Computed properties of Li2Nb2N3F3 (C2)

The starting structure is that of LiOsO3 (R-3c), with Os replaced by Nb and O replaced by equal parts of N and F in one ordered arrangement.

We optimised the atoms and lattice with plane-wave PBEsol in our DFT code, keeping the symmetry. We then ran the hybrid HSE06@PBE (GPAW) on the result. For comparison we relaxed it with the machine-learned potential SevenNet-0.

Computing times, on virtual CPUs of a shared Intel Xeon (Granite Rapids) server
Method | k-points | One run
PBEsol (our DFT code) | 6×6×6 | 94 s on 1 CPU
r2SCAN (our DFT code) | 6×6×6 | 68 s on 1 CPU
HSE06@PBE (GPAW) | 3×3×3 | not given
SevenNet-0 | n/a | under 1 s on 1 CPU
One run is the wall time to compute the 10-atom cell from scratch, at fixed geometry with those k-points, plus any analysis of its bands, orbitals and charges, which differs between methods.

In PBEsol, the conduction edge lies off the points of symmetry and was only roughly located, which at times puts the electron mass 10% or more off.

data_Li2Nb2N3F3
_symmetry_space_group_name_H-M 'C2'
_symmetry_Int_Tables_number 5
_cell_length_a 9.282
_cell_length_b 5.327
_cell_length_c 5.671
_cell_angle_alpha 90
_cell_angle_beta 123.93
_cell_angle_gamma 90
loop_
_atom_site_label
_atom_site_fract_x
_atom_site_fract_y
_atom_site_fract_z
Li1 0 0.2438 0.5
Li2 0 0.7367 0
N1 0.1844 0.445 0.4876
N2 0 0.1224 0
F1 0 0.8876 0.5
F2 0.3114 0.0862 0.0002
Nb1 0.2316 0.2235 0.271

Nb has 3 F at 2.17 to 2.36 and 3 N at 1.87 to 1.92 Å.

At 0 K, PBEsol finds it unstable, with imaginary vibration at the zone centre (down to 138i cm⁻¹).

Band gap (eV): PBEsol gives 1.51, HSE06@PBE gives 2.80
Formation energy (eV/atom): PBEsol gives −1.847, SevenNet-0 gives −1.764
Volume per atom (Å³): PBEsol gives 11.63, SevenNet-0 gives 12.01
Harmonic-mean electron mass (m_e): PBEsol gives 1.473
Mean electronic permittivity: PBEsol gives 7.65

In PBEsol the gap is nearly direct; the valence edge is mainly N p; the conduction edge is mainly Nb d.